Relaxed structures: Hf4AlN3

One point defect at a time was put into Hf4AlN3: N vacancy (site 2 of 2); Hf-on-Al antisite; Hf vacancy (6-fold site). The perfect cell has 48 atoms. Its lattice was held, and the atoms relaxed.

A neutral N vacancy (site 2 of 2) in Hf4AlN3 (P63/mmc), 48-atom cell, relaxed in PBE (VASP):
{"group": "P-31m", "cell": {"a": 5.536, "c": 24.82}, "sites": [["Al", "6k", 0, 0.3304, 0.2501], ["Hf", "2e", 0, 0, 0.1571], ["Hf", "2e", 0, 0, 0.3433], ["Hf", "4h", "1/3", "2/3", 0.1575], ["Hf", "4h", "1/3", "2/3", 0.342], ["Hf", "6k", 0, 0.3336, 0.0545], ["Hf", "6k", 0, 0.3418, 0.446], ["N", "1a", 0, 0, 0], ["N", "2c", "1/3", "2/3", 0], ["N", "2d", "1/3", "2/3", 0.5], ["N", "6k", 0, 0.3335, 0.8948], ["N", "6k", 0, 0.3358, 0.6058]]}

A neutral Hf-on-Al antisite in Hf4AlN3 (P63/mmc), 48-atom cell, relaxed in PBE (VASP):
{"group": "P-62m", "cell": {"a": 5.536, "c": 24.82}, "sites": [["Al", "2d", "1/3", "2/3", 0.5], ["Al", "3f", 0, 0.6663, 0], ["Hf", "1b", 0, 0, 0.5], ["Hf", "2e", 0, 0, 0.3017], ["Hf", "4h", "1/3", "2/3", 0.3017], ["Hf", "6i", 0, 0.3333, 0.0913], ["Hf", "6i", 0, 0.3379, 0.4043], ["Hf", "6i", 0, 0.6663, 0.1935], ["N", "2e", 0, 0, 0.1433], ["N", "4h", "1/3", "2/3", 0.143], ["N", "6i", 0, 0.3335, 0.2475], ["N", "6i", 0, 0.6693, 0.3519]]}

A neutral Hf vacancy (6-fold site) in Hf4AlN3 (P63/mmc), 48-atom cell, relaxed in PBE (VASP):
{"group": "P31m", "cell": {"a": 5.536, "c": 24.82}, "sites": [["Al", "1a", 0, 0, 0.2505], ["Al", "2b", "1/3", "2/3", 0.252], ["Al", "3c", 0, 0.3332, 0.7492], ["Hf", "1a", 0, 0, 0.0551], ["Hf", "2b", "1/3", "2/3", 0.0549], ["Hf", "2b", "1/3", "2/3", 0.445], ["Hf", "3c", 0, 0.3265, 0.5515], ["Hf", "3c", 0, 0.3331, 0.9455], ["Hf", "3c", 0, 0.6658, 0.6571], ["Hf", "3c", 0, 0.6664, 0.1577], ["Hf", "3c", 0, 0.6666, 0.8425], ["Hf", "3c", 0, 0.6775, 0.3443], ["N", "1a", 0, 0, 0.6047], ["N", "1a", 0, 0, 0.8948], ["N", "2b", "1/3", "2/3", 0.6035], ["N", "2b", "1/3", "2/3", 0.8949], ["N", "3c", 0, 0.3332, 0.1057], ["N", "3c", 0, 0.3473, 0.3937], ["N", "3c", 0, 0.6519, 0.5022], ["N", "3c", 0, 0.6666, 0.0001]]}
